Relaxed structures: Cs2MgCdBi2

One point defect at a time was put into Cs2MgCdBi2: Cd-on-Mg antisite; Cs vacancy. The perfect cell has 24 atoms. Its lattice was held, and the atoms relaxed.

Cs2MgCdBi2 (P-4m2), relaxed in r2SCAN (VASP):
{"group": "P-4m2", "cell": {"a": 5.039, "c": 9.182}, "sites": [["Bi", "2g", 0, 0.5, 0.8148], ["Cd", "1b", 0.5, 0.5, 0], ["Cs", "2g", 0, 0.5, 0.3477], ["Mg", "1a", 0, 0, 0]]}

Cs2MgCdBi2 (P-4m2), relaxed in PBEsol (VASP):
{"group": "P-4m2", "cell": {"a": 4.981, "c": 9.024}, "sites": [["Bi", "2g", 0, 0.5, 0.8108], ["Cd", "1b", 0.5, 0.5, 0], ["Cs", "2g", 0, 0.5, 0.3456], ["Mg", "1a", 0, 0, 0]]}

A neutral Cd-on-Mg antisite in Cs2MgCdBi2 (P-4m2), 24-atom cell, relaxed in r2SCAN (VASP):
{"group": "I-4m2", "cell": {"a": 10.077, "c": 18.363}, "sites": [["Bi", "8i", 0, 0.2496, 0.4065], ["Bi", "8i", 0, 0.2533, 0.9073], ["Cd", "2a", 0, 0, 0], ["Cd", "8g", 0.2481, 0.2481, 0.5], ["Cs", "8i", 0, 0.247, 0.172], ["Cs", "8i", 0, 0.2493, 0.6744], ["Mg", "2b", 0, 0, 0.5], ["Mg", "4f", 0, 0.5, 0.0012]]}

A neutral Cd-on-Mg antisite in Cs2MgCdBi2 (P-4m2), 24-atom cell, relaxed in PBEsol (VASP):
{"group": "I-4m2", "cell": {"a": 9.963, "c": 18.049}, "sites": [["Bi", "8i", 0, 0.2495, 0.4044], ["Bi", "8i", 0, 0.2523, 0.9058], ["Cd", "2a", 0, 0, 0], ["Cd", "8g", 0.2481, 0.2481, 0.5], ["Cs", "8i", 0, 0.2471, 0.1709], ["Cs", "8i", 0, 0.2497, 0.6731], ["Mg", "2b", 0, 0, 0.5], ["Mg", "4f", 0, 0.5, 0.0014]]}

A neutral Cs vacancy in Cs2MgCdBi2 (P-4m2), 24-atom cell, relaxed in r2SCAN (VASP):
23
Lattice="0 10.0771 0 -10.0771 0 0 5.0386 5.0386 9.1817" pbc="T T T"
Mg 0 0.076 0.024
Mg -5.039 5.023 0.038
Mg 0 4.962 0.024
Mg -5.039 10.093 0.038
Cd -7.563 7.558 0.061
Cd -2.514 7.558 0.061
Bi -7.582 5.003 1.713
Bi -2.496 5.003 1.713
Bi -7.582 10.112 1.713
Bi -2.496 10.112 1.713
Cs -5.039 2.519 3.21
Cs -5.039 7.558 3.167
Cs 0 7.558 3.189
Cs -2.445 4.951 5.919
Cs 2.445 4.951 5.919
Cs -2.445 10.164 5.919
Cs 2.445 10.164 5.919
Bi -5.039 7.558 7.387
Bi 0 7.558 7.486
Bi -5.039 12.596 7.525
Bi 0 12.596 7.571
Cd -2.57 7.558 9.166
Cd 2.57 7.558 9.166

A neutral Cs vacancy in Cs2MgCdBi2 (P-4m2), 24-atom cell, relaxed in PBEsol (VASP):
23
Lattice="0 9.9625 0 -9.9625 0 0 4.9813 4.9813 9.0245" pbc="T T T"
Mg 0 0.075 0.016
Mg 0 4.906 0.016
Mg -4.981 4.966 0.04
Mg -4.981 9.978 0.04
Cd -7.471 7.472 0.061
Cd -2.491 7.472 0.061
Bi -7.498 4.943 1.721
Bi -2.464 4.943 1.721
Bi -7.498 10 1.721
Bi -2.464 10 1.721
Cs -4.981 2.491 3.138
Cs -4.981 7.472 3.09
Cs 0 7.472 3.112
Cs -2.424 4.901 5.841
Cs 2.424 4.901 5.841
Cs -2.424 10.042 5.841
Cs 2.424 10.042 5.841
Bi -4.981 7.472 7.217
Bi 0 7.472 7.316
Bi -4.981 12.453 7.363
Bi 0 12.453 7.398
Cd -2.537 7.472 9.005
Cd 2.537 7.472 9.005
